Computed properties of Au4Cu2Pd3Sn3 (P3m1)

The starting structure is that of AuSn (P6_3/mmc), with 1/2 of the Sn replaced by Pd and 1/3 of the Au replaced by Cu in one ordered arrangement.

We optimised the atoms and lattice with plane-wave PBE, keeping the symmetry. For comparison we relaxed it with the machine-learned potential MACE-MPA-0 and r2SCAN.

Computing times, on virtual CPUs of a shared Intel Xeon (Granite Rapids) server
Method | k-points | One run
PBE | 10×10×2 | 3.7 min on 1 CPU
r2SCAN | 10×10×2 | 2.8 min on 2 CPUs
MACE-MPA-0 | n/a | under 1 s on 1 CPU
One run is the wall time to compute the 12-atom cell from scratch, at fixed geometry with those k-points, plus any analysis of its bands, orbitals and charges, which differs between methods.

A machine-learned potential finds that this structure, once disturbed, distorts and gains at least 124 meV per atom. The density of states is a broadened average over interpolated bands, and can be 20% or more from the value at the Fermi level itself.

The crystal is trigonal (P3m1). Its primitive cell in fractional coordinates:
a, b, c = 4.152, 4.152, 16.237 Å; α, β, γ = 90°, 90°, 120°
Cu 0 0 0.4812
Cu 0 0 0.3392
Pd 0.6667 0.3333 0.2852
Pd 0.3333 0.6667 0.1018
Pd 0.3333 0.6667 0.4083
Sn 0.6667 0.3333 0.5331
Sn 0.6667 0.3333 0.9346
Sn 0.3333 0.6667 0.7373
Au 0 0 0.1873
Au 0 0 0.0174
Au 0 0 0.8318
Au 0 0 0.6429

Method | Formation energy (eV/atom) | Volume per atom (Å³) | Density of states within 0.4 eV of E_F (states/eV per atom)
PBE | 0.027 | 20.20 | 0.53
MACE-MPA-0 | 0.020 | 20.38 | n/a
r2SCAN | 0.045 | 19.49 | 0.47

It has no band gap in PBE.

At 0 K, MACE-MPA-0 finds almost no stiffness against one strain. In PBE it is unstable against its elements.